Relaxed structures: GeSb2Te4

Biaxial strain was applied to a sheet of GeSb2Te4 in its plane. Positive strain is tensile. Only the atoms relaxed in the strained cells.

A sheet of GeSb2Te4, +3% biaxial strain in its plane, relaxed in PBE (GPAW):
7
Lattice="4.385 0 0 -2.1925 3.7975 0 0 0 24.0227" pbc="T T F"
Te 0 0 6.571
Ge 0 2.532 7.93
Te 2.192 1.266 10.109
Sb 0 0 11.799
Te 0 2.532 13.772
Sb 2.192 1.266 15.742
Te 0 0 17.409
